Relaxed structures: WHfS2Te2

In WHfS2Te2, one Te atom in 8 was replaced by P, Cl or Bi. All runs used one cell of 24 atoms, in which the atoms and the lattice relaxed.

WHfS2Te2 (P-6m2), relaxed in PBE+D3(BJ) (VASP):
{"group": "P-6m2", "cell": {"a": 3.265, "c": 13.833}, "sites": [["Hf", "1c", "1/3", "2/3", 0], ["S", "2h", "1/3", "2/3", 0.3888], ["Te", "2i", "2/3", "1/3", 0.163], ["W", "1f", "2/3", "1/3", 0.5]]}

P substituting for Te in WHfS2Te2 (P-6m2), 1 in 8, relaxed in PBE+D3(BJ) (VASP):
{"group": "P3m1", "cell": {"a": 6.493, "c": 13.812}, "sites": [["Hf", "1c", "2/3", "1/3", 0.0022], ["Hf", "3d", 0.1647, 0.3294, 0.0023], ["P", "1a", 0, 0, 0.1376], ["S", "1c", "2/3", "1/3", 0.3886], ["S", "1c", "2/3", "1/3", 0.6118], ["S", "3d", 0.1662, 0.3324, 0.388], ["S", "3d", 0.1667, 0.3335, 0.6118], ["Te", "1a", 0, 0, 0.8378], ["Te", "3d", 0.0008, 0.5004, 0.8393], ["Te", "3d", 0.5003, 0.0006, 0.1659], ["W", "1a", 0, 0, 0.5002], ["W", "3d", 0.0004, 0.5002, 0.5]]}

Cl substituting for Te in WHfS2Te2 (P-6m2), 1 in 8, relaxed in PBE+D3(BJ) (VASP):
{"group": "P3m1", "cell": {"a": 6.551, "c": 13.769}, "sites": [["Cl", "1a", 0, 0, 0.1228], ["Hf", "1c", "2/3", "1/3", 0.9992], ["Hf", "3d", 0.1693, 0.3386, 0.0023], ["S", "1c", "2/3", "1/3", 0.3902], ["S", "1c", "2/3", "1/3", 0.613], ["S", "3d", 0.1663, 0.3325, 0.39], ["S", "3d", 0.1667, 0.3334, 0.613], ["Te", "1a", 0, 0, 0.842], ["Te", "3d", 0.0004, 0.5002, 0.8396], ["Te", "3d", 0.0016, 0.5008, 0.164], ["W", "1a", 0, 0, 0.5017], ["W", "3d", 0.0001, 0.5, 0.5015]]}

Bi substituting for Te in WHfS2Te2 (P-6m2), 1 in 8, relaxed in PBE+D3(BJ) (VASP):
{"group": "P3m1", "cell": {"a": 6.539, "c": 13.915}, "sites": [["Bi", "1a", 0, 0, 0.1771], ["Hf", "1c", "2/3", "1/3", 0.9986], ["Hf", "3d", 0.1643, 0.3286, 0.9964], ["S", "1c", "2/3", "1/3", 0.3903], ["S", "1c", "2/3", "1/3", 0.6115], ["S", "3d", 0.1667, 0.3335, 0.6115], ["S", "3d", 0.1669, 0.3338, 0.3908], ["Te", "1a", 0, 0, 0.8335], ["Te", "3d", 0.5001, 0.0002, 0.1584], ["Te", "3d", 0.5003, 0.0007, 0.8378], ["W", "1a", 0, 0, 0.5011], ["W", "3d", 0.5001, 0.0002, 0.5011]]}
